Computed properties of CsNa2CuO2 (I4/mmm)

The starting structure is a calculated one, made by putting other elements into a structure from the Materials Project or the Crystallography Open Database and relaxing it with the learned potential PET-OMat.

How was it computed?
We optimised the atoms and lattice with plane-wave PBEsol in Quantum ESPRESSO, keeping the symmetry. For comparison we relaxed it with r2SCAN (VASP).

Computing times, on virtual CPUs of a shared Intel Xeon server
Method | k-points | One run
PBEsol (Quantum ESPRESSO) | 7×7×7 | 3.6 min on 1 CPU
r2SCAN (VASP) | 7×7×7 | not given
LC-ωPBE (VASP) | 4×4×4 | not given
HSE06 (VASP) | 4×4×4 | not given
One run is the wall time to compute the 6-atom cell from scratch, at fixed geometry with those k-points, plus any analysis of its bands, orbitals and charges, which differs between methods.

For the thermal conductivity, force constants were fitted to randomly displaced supercells, with k-meshes of their own, for the phonons' Boltzmann equation with three-phonon, four-phonon and isotope scattering. The crystal is perfect, ordered and at its 0 K volume, and conduction and scattering by electrons are left out. With r2SCAN or PBEsol, half of about 90 measured crystals came within a fifth and nine in ten within a factor of 2, not counting the softest and most anharmonic, for which no value is given. Heat that tunnels between modes is added, by Wigner's formula. Where no program gave Born charges under r2SCAN, PBEsol's were used, which in eleven tests changed a value by up to 4%. Where vibrations are sensitive to thermal motion, as here, PBEsol has typically come out a sixth too low. A random alloy can conduct several times less than an ordered one, and tens of times less if its masses differ widely.

What does the calculation predict?
Method | Band gap (eV) | Formation energy (eV/atom) | Volume per atom (Å³) | Mean lattice thermal conductivity at 300 K (W/(m K))
PBEsol | 1.87 | −1.113 | 17.49 | n/a
r2SCAN | 2.35 | −1.244 | 17.64 | 2.05

In PBEsol the gap is indirect; the valence edge is mainly O p and Cu d. LC-ωPBE typically makes a semiconductor's gap 4.5 eV too wide. The hybrid LC-ωPBE in the program VASP disagrees on the band gap, giving 8.58 eV. The hybrid HSE06 in the program VASP disagrees on the band gap, giving 3.54 eV.

What is known of its stability?
At 0 K, PBEsol finds no imaginary vibration at the zone centre, though the machine-learned potential PET-MAD-S 1.6+D3(BJ) finds a vibration that is very soft or unstable.

Where are the atoms?
The crystal is tetragonal (I4/mmm). Its primitive cell in extended XYZ format, in Å:
6
Lattice="-2.3134 2.3134 4.9026 2.3134 -2.3134 4.9026 2.3134 2.3134 -4.9026" pbc="T T T"
O 0 0 3.107
O 0 0 6.698
Na 0 2.313 2.451
Na 2.313 0 2.451
Cu 0 0 4.903
Cs 0 0 0